Computed properties of TiTaRu2 (P-6m2)

This crystal was modelled from TiTaCu2 (P-6m2; itself made from Ti by substitution) by replacing Cu by Ru.

r2SCAN: meta-GGA DFT, gave the structure
PBEsol: plane-wave DFT, relaxed for itself

Computing times, on virtual CPUs of a shared Intel Xeon (Granite Rapids) server
Method | k-points | One run
r2SCAN | 17×17×5 | 1.7 min on 1 CPU
PBEsol | 17×17×5 | 57 s on 1 CPU
r2SCAN+SOC | 17×17×5 | 5.3 min on 1 CPU
One run is the wall time to compute the 4-atom cell from scratch, at fixed geometry with those k-points, plus any analysis of its bands, orbitals and charges, which differs between methods.

A machine-learned potential finds that this structure, once disturbed, distorts and gains at least 402 meV per atom. The plasma energy is the unscreened one, from the bands' slopes on the Fermi surface, which was sampled on a fine grid of its own, and not on the k-mesh. It is not the plasmon's energy, which is shifted by transitions between bands. Among metals that have been measured, Drude fits to optical data mostly come within 10% of such values for simple and noble metals. They are up to about 40% lower for transition metals and their compounds, and lower still for strongly correlated ones. The mean over directions is a root mean square, and can be far from the value in any one direction: here the values in the basal plane and along c differ by a factor of up to 1.7. Spin-orbit coupling can matter with Ta: in tests on metals with 5d elements, it lowered the plasma energy by 5% typically and 17% at most. The product ρλ of resistivity and mean free path follows from the Fermi surface alone, which was sampled on a fine grid of its own, and not on the k-mesh. It assumes one mean free path λ for all electrons, and gives neither ρ nor λ by itself. The smaller it is, the less resistivity a thin film's or wire's surfaces add. As a guide to real films it is rough: among metals that have been measured, fits to resistivity against thickness match it for some, and are larger for most, at times tenfold. The mean over directions is a harmonic one, and can be far from the value in any one direction: here the values in the basal plane and along c differ by a factor of up to 1.6. Spin-orbit coupling can matter with Ta: in tests on W and Pt, it raised ρλ by 10 to 25%.

data_TiTaRu2
_symmetry_space_group_name_H-M 'P-6m2'
_symmetry_Int_Tables_number 187
_cell_length_a 2.924
_cell_length_b 2.924
_cell_length_c 8.273
_cell_angle_alpha 90
_cell_angle_beta 90
_cell_angle_gamma 120
loop_
_atom_site_label
_atom_site_fract_x
_atom_site_fract_y
_atom_site_fract_z
Ti1 0.6667 0.3333 0
Ru1 0 0 0.2362
Ta1 0.6667 0.3333 0.5

At 0 K, PBEsol finds it unstable, with imaginary vibration at the zone centre (down to 47i cm⁻¹).

Method | Formation energy (eV/atom) | Volume per atom (Å³) | Drude plasma energy (mean over directions), in eV | Resistivity times mean free path, ρλ (mean over directions), in 10⁻¹⁶ Ω m²
r2SCAN | −0.140 | 15.31 | 5.21 | 8.52
PBEsol | −0.119 | 15.02 | 5.20 | 8.28

It has no band gap in r2SCAN, and the states at the Fermi level are mainly Ru d, Ta d and Ti d.